Relaxed structures: RbScSbH

In RbScSbH, a fraction x of the Sc atoms was replaced by Al. Every composition used one cell of 12 atoms with 3 of these sites, and the atoms and the lattice relaxed.

RbScSbH (P3m1), relaxed in HSE06 (our DFT code):
{"group": "P3m1", "cell": {"a": 4.747, "c": 6.497}, "sites": [["H", "1c", "2/3", "1/3", 0.8472], ["Rb", "1a", 0, 0, 0.0163], ["Sb", "1b", "1/3", "2/3", 0.4453], ["Sc", "1c", "2/3", "1/3", 0.5557]]}

RbScSbH (P3m1), relaxed in GAM (VASP):
{"group": "P3m1", "cell": {"a": 4.795, "c": 6.666}, "sites": [["H", "1c", "2/3", "1/3", 0.845], ["Rb", "1a", 0, 0, 0.0156], ["Sb", "1b", "1/3", "2/3", 0.4475], ["Sc", "1c", "2/3", "1/3", 0.5564]]}

RbScSbH (P3m1), relaxed in r2SCAN+D3(BJ)-ATM (our DFT code):
{"group": "P3m1", "cell": {"a": 4.749, "c": 6.276}, "sites": [["H", "1c", "2/3", "1/3", 0.8552], ["Rb", "1a", 0, 0, 0.0087], ["Sb", "1b", "1/3", "2/3", 0.4469], ["Sc", "1c", "2/3", "1/3", 0.5537]]}

RbScSbH (P3m1), relaxed in r2SCAN0 (VASP):
{"group": "P3m1", "cell": {"a": 4.747, "c": 6.412}, "sites": [["H", "1c", "2/3", "1/3", 0.85], ["Rb", "1a", 0, 0, 0.0137], ["Sb", "1b", "1/3", "2/3", 0.4455], ["Sc", "1c", "2/3", "1/3", 0.5553]]}

Rb3Sc2AlSb3H3 (R3), relaxed in PBEsol (our DFT code):
{"group": "R3", "cell": {"a": 8.035, "c": 18.6}, "sites": [["Al", "3a", 0, 0, 0.1883], ["H", "3a", 0, 0, 0.2776], ["H", "3a", 0, 0, 0.6217], ["H", "3a", 0, 0, 0.9522], ["Rb", "9b", 0.0031, 0.3338, 0.0021], ["Sb", "9b", 0.0012, 0.6795, 0.1494], ["Sc", "3a", 0, 0, 0.5196], ["Sc", "3a", 0, 0, 0.8504]]}

Rb3Sc2AlSb3H3 (R3), relaxed in GAM (VASP):
{"group": "R3", "cell": {"a": 8.152, "c": 19.829}, "sites": [["Al", "3a", 0, 0, 0.189], ["H", "3a", 0, 0, 0.2728], ["H", "3a", 0, 0, 0.6177], ["H", "3a", 0, 0, 0.9495], ["Rb", "9b", 0.0022, 0.3334, 0.0046], ["Sb", "9b", 0.0007, 0.679, 0.1493], ["Sc", "3a", 0, 0, 0.5208], ["Sc", "3a", 0, 0, 0.8528]]}

Rb3Sc2AlSb3H3 (R3), relaxed in WC (GPAW):
{"group": "R3", "cell": {"a": 8.024, "c": 18.616}, "sites": [["Al", "3a", 0, 0, 0.5216], ["H", "3a", 0, 0, 0.2855], ["H", "3a", 0, 0, 0.6107], ["H", "3a", 0, 0, 0.9549], ["Rb", "9b", 0.003, 0.3338, 0.3356], ["Sb", "9b", 0.0011, 0.6793, 0.4828], ["Sc", "3a", 0, 0, 0.1838], ["Sc", "3a", 0, 0, 0.853]]}

Rb3Sc2AlSb3H3 (R3), relaxed in r2SCAN+D3(BJ)-ATM (our DFT code):
{"group": "R3", "cell": {"a": 8.067, "c": 18.674}, "sites": [["Al", "3a", 0, 0, 0.1883], ["H", "3a", 0, 0, 0.2764], ["H", "3a", 0, 0, 0.6214], ["H", "3a", 0, 0, 0.9521], ["Rb", "9b", 0.0045, 0.3355, 0.0022], ["Sb", "9b", 0.001, 0.6804, 0.1494], ["Sc", "3a", 0, 0, 0.5203], ["Sc", "3a", 0, 0, 0.8512]]}

Rb3Sc2AlSb3H3 (R3), relaxed in r2SCAN0 (VASP):
{"group": "R3", "cell": {"a": 8.056, "c": 19.024}, "sites": [["Al", "3a", 0, 0, 0.1888], ["H", "3a", 0, 0, 0.275], ["H", "3a", 0, 0, 0.6195], ["H", "3a", 0, 0, 0.9508], ["Rb", "9b", 0.0049, 0.3362, 0.0034], ["Sb", "9b", 0.0009, 0.6813, 0.1493], ["Sc", "3a", 0, 0, 0.5204], ["Sc", "3a", 0, 0, 0.8519]]}

Rb3ScAl2Sb3H3 (R3), relaxed in PBEsol (our DFT code):
{"group": "R3", "cell": {"a": 7.847, "c": 18.576}, "sites": [["Al", "3a", 0, 0, 0.5234], ["Al", "3a", 0, 0, 0.8579], ["H", "3a", 0, 0, 0.2876], ["H", "3a", 0, 0, 0.6128], ["H", "3a", 0, 0, 0.9474], ["Rb", "9b", 0.0016, 0.3317, 0.6679], ["Sb", "9b", 0.0138, 0.6799, 0.4819], ["Sc", "3a", 0, 0, 0.1858]]}

Rb3ScAl2Sb3H3 (R3), relaxed in r2SCAN (our DFT code):
{"group": "R3", "cell": {"a": 7.896, "c": 18.917}, "sites": [["Al", "3a", 0, 0, 0.5235], ["Al", "3a", 0, 0, 0.8577], ["H", "3a", 0, 0, 0.2866], ["H", "3a", 0, 0, 0.6106], ["H", "3a", 0, 0, 0.9449], ["Rb", "9b", 0.0014, 0.3378, 0.3354], ["Sb", "9b", 0.0145, 0.6808, 0.4827], ["Sc", "3a", 0, 0, 0.1869]]}

Rb3ScAl2Sb3H3 (R3), relaxed in GAM (VASP):
{"group": "R3", "cell": {"a": 7.961, "c": 19.743}, "sites": [["Al", "3a", 0, 0, 0.1912], ["Al", "3a", 0, 0, 0.5254], ["H", "3a", 0, 0, 0.2754], ["H", "3a", 0, 0, 0.6096], ["H", "3a", 0, 0, 0.9515], ["Rb", "9b", 0.0015, 0.3314, 0.3368], ["Sb", "9b", 0.0139, 0.6801, 0.1488], ["Sc", "3a", 0, 0, 0.8546]]}

Rb3ScAl2Sb3H3 (R3), relaxed in r2SCAN+D3(BJ)-ATM (our DFT code):
{"group": "R3", "cell": {"a": 7.869, "c": 18.651}, "sites": [["Al", "3a", 0, 0, 0.5234], ["Al", "3a", 0, 0, 0.8577], ["H", "3a", 0, 0, 0.2878], ["H", "3a", 0, 0, 0.6116], ["H", "3a", 0, 0, 0.9459], ["Rb", "9b", 0.0012, 0.3381, 0.3349], ["Sb", "9b", 0.0145, 0.6808, 0.4821], ["Sc", "3a", 0, 0, 0.187]]}

Rb3ScAl2Sb3H3 (R3), relaxed in r2SCAN0 (VASP):
{"group": "R3", "cell": {"a": 7.853, "c": 18.938}, "sites": [["Al", "3a", 0, 0, 0.5238], ["Al", "3a", 0, 0, 0.8579], ["H", "3a", 0, 0, 0.2864], ["H", "3a", 0, 0, 0.6104], ["H", "3a", 0, 0, 0.9446], ["Rb", "9b", 0.0013, 0.3388, 0.3357], ["Sb", "9b", 0.0157, 0.682, 0.4823], ["Sc", "3a", 0, 0, 0.1872]]}

RbAlSbH (P3m1), relaxed in HSE06 (our DFT code):
{"group": "P3m1", "cell": {"a": 4.416, "c": 6.39}, "sites": [["Al", "1c", "2/3", "1/3", 0.5782], ["H", "1c", "2/3", "1/3", 0.8365], ["Rb", "1a", 0, 0, 0.0068], ["Sb", "1b", "1/3", "2/3", 0.443]]}

RbAlSbH (P3m1), relaxed in GAM (VASP):
{"group": "P3m1", "cell": {"a": 4.473, "c": 6.576}, "sites": [["Al", "1c", "2/3", "1/3", 0.5804], ["H", "1c", "2/3", "1/3", 0.8332], ["Rb", "1a", 0, 0, 0.0086], ["Sb", "1b", "1/3", "2/3", 0.4422]]}

RbAlSbH (P3m1), relaxed in r2SCAN+D3(BJ)-ATM (our DFT code):
{"group": "P3m1", "cell": {"a": 4.411, "c": 6.247}, "sites": [["Al", "1c", "2/3", "1/3", 0.4219], ["H", "1c", "2/3", "1/3", 0.1588], ["Rb", "1a", 0, 0, 0.9959], ["Sb", "1b", "1/3", "2/3", 0.5588]]}

RbAlSbH (P3m1), relaxed in r2SCAN0 (VASP):
{"group": "P3m1", "cell": {"a": 4.402, "c": 6.314}, "sites": [["Al", "1c", "2/3", "1/3", 0.4221], ["H", "1c", "2/3", "1/3", 0.1626], ["Rb", "1a", 0, 0, 0.9941], ["Sb", "1b", "1/3", "2/3", 0.5568]]}
